Relaxed structures: In8Al2AsPSb8

In In8Al2AsPSb8, every Al atom was replaced by B or Ga. Each began in the structure of In8Al2AsPSb8, and the atoms and the lattice relaxed within its symmetry.

In8Al2AsPSb8 (C222), relaxed in r2SCAN (VASP):
{"group": "C222", "cell": {"a": 6.368, "b": 31.855, "c": 6.368}, "sites": [["Al", "4k", 0.25, 0.25, 0.2516], ["As", "2a", 0, 0, 0], ["In", "8l", 0.2449, 0.4555, 0.2553], ["In", "8l", 0.2486, 0.15, 0.752], ["P", "2c", 0, 0.5, 0.5], ["Sb", "4g", 0, 0.2038, 0], ["Sb", "4g", 0, 0.4027, 0], ["Sb", "4h", 0, 0.0974, 0.5], ["Sb", "4h", 0, 0.297, 0.5]]}

In8B2AsPSb8 (C222), relaxed in PBEsol (VASP):
{"group": "C222", "cell": {"a": 6.095, "b": 31.523, "c": 6.095}, "sites": [["As", "2a", 0, 0, 0], ["B", "4k", 0.25, 0.25, 0.2509], ["In", "8l", 0.2446, 0.4532, 0.2557], ["In", "8l", 0.2487, 0.1573, 0.7519], ["P", "2c", 0, 0.5, 0.5], ["Sb", "4g", 0, 0.2136, 0], ["Sb", "4g", 0, 0.3977, 0], ["Sb", "4h", 0, 0.1024, 0.5], ["Sb", "4h", 0, 0.287, 0.5]]}

In8Ga2AsPSb8 (C222), relaxed in PBEsol (VASP):
{"group": "C222", "cell": {"a": 6.328, "b": 31.706, "c": 6.329}, "sites": [["As", "2c", 0, 0.5, 0.5], ["Ga", "4k", 0.25, 0.25, 0.248], ["In", "8l", 0.2446, 0.0445, 0.2444], ["In", "8l", 0.2484, 0.3497, 0.7479], ["P", "2a", 0, 0, 0], ["Sb", "4g", 0, 0.2031, 0], ["Sb", "4g", 0, 0.4025, 0], ["Sb", "4h", 0, 0.0974, 0.5], ["Sb", "4h", 0, 0.296, 0.5]]}
